Relaxed structures: K2CuAs

Hydrostatic pressure was applied to K2CuAs. The atoms and the lattice relaxed at each pressure.

K2CuAs (Cmcm), relaxed in PBE (VASP):
{"group": "Cmcm", "cell": {"a": 10.152, "b": 7.623, "c": 5.96}, "sites": [["As", "4c", 0, 0.2604, 0.25], ["Cu", "4b", 0, 0.5, 0], ["K", "8g", 0.1694, 0.1488, 0.75]]}

K2CuAs (Cmcm), relaxed in PBEsol (GPAW):
{"group": "Cmcm", "cell": {"a": 9.957, "b": 7.522, "c": 5.781}, "sites": [["As", "4c", 0, 0.2574, 0.25], ["Cu", "4b", 0, 0.5, 0], ["K", "8g", 0.1693, 0.1478, 0.75]]}

K2CuAs (Cmcm), relaxed in optB88-vdW (SIESTA):
{"group": "Cmcm", "cell": {"a": 9.925, "b": 7.597, "c": 5.813}, "sites": [["As", "4c", 0, 0.2508, 0.25], ["Cu", "4b", 0, 0.5, 0], ["K", "8g", 0.1711, 0.1453, 0.75]]}

K2CuAs (Cmcm), at 1.5 GPa, relaxed in PBE (VASP):
{"group": "Cmcm", "cell": {"a": 9.926, "b": 7.526, "c": 5.795}, "sites": [["As", "4c", 0, 0.2549, 0.25], ["Cu", "4b", 0, 0.5, 0], ["K", "8g", 0.1704, 0.1459, 0.75]]}

K2CuAs (Cmcm), at 1.5 GPa, relaxed in PBEsol (GPAW):
{"group": "Cmcm", "cell": {"a": 9.754, "b": 7.429, "c": 5.645}, "sites": [["As", "4c", 0, 0.2526, 0.25], ["Cu", "4b", 0, 0.5, 0], ["K", "8g", 0.1704, 0.1451, 0.75]]}

K2CuAs (Cmcm), at 1.5 GPa, relaxed in optB88-vdW (SIESTA):
{"group": "Cmcm", "cell": {"a": 9.754, "b": 7.513, "c": 5.685}, "sites": [["As", "4c", 0, 0.2469, 0.25], ["Cu", "4b", 0, 0.5, 0], ["K", "8g", 0.1719, 0.1439, 0.75]]}

K2CuAs (Cmcm), at 3 GPa, relaxed in PBE (VASP):
{"group": "Cmcm", "cell": {"a": 9.755, "b": 7.446, "c": 5.674}, "sites": [["As", "4c", 0, 0.2509, 0.25], ["Cu", "4b", 0, 0.5, 0], ["K", "8g", 0.1713, 0.1441, 0.75]]}

K2CuAs (Cmcm), at 3 GPa, relaxed in PBEsol (GPAW):
{"group": "Cmcm", "cell": {"a": 9.599, "b": 7.353, "c": 5.54}, "sites": [["As", "4c", 0, 0.2488, 0.25], ["Cu", "4b", 0, 0.5, 0], ["K", "8g", 0.1714, 0.1434, 0.75]]}

K2CuAs (Cmcm), at 3 GPa, relaxed in optB88-vdW (SIESTA):
{"group": "Cmcm", "cell": {"a": 9.613, "b": 7.433, "c": 5.599}, "sites": [["As", "4c", 0, 0.2441, 0.25], ["Cu", "4b", 0, 0.5, 0], ["K", "8g", 0.1726, 0.1434, 0.75]]}

K2CuAs (Cmcm), at 4.5 GPa, relaxed in PBE (VASP):
{"group": "Cmcm", "cell": {"a": 9.618, "b": 7.378, "c": 5.575}, "sites": [["As", "4c", 0, 0.2477, 0.25], ["Cu", "4b", 0, 0.5, 0], ["K", "8g", 0.1721, 0.1427, 0.75]]}

K2CuAs (Cmcm), at 4.5 GPa, relaxed in PBEsol (GPAW):
{"group": "Cmcm", "cell": {"a": 9.473, "b": 7.288, "c": 5.453}, "sites": [["As", "4c", 0, 0.2458, 0.25], ["Cu", "4b", 0, 0.5, 0], ["K", "8g", 0.1723, 0.1422, 0.75]]}

K2CuAs (Cmcm), at 4.5 GPa, relaxed in optB88-vdW (SIESTA):
{"group": "Cmcm", "cell": {"a": 9.497, "b": 7.372, "c": 5.512}, "sites": [["As", "4c", 0, 0.2416, 0.25], ["Cu", "4b", 0, 0.5, 0], ["K", "8g", 0.1735, 0.1424, 0.75]]}
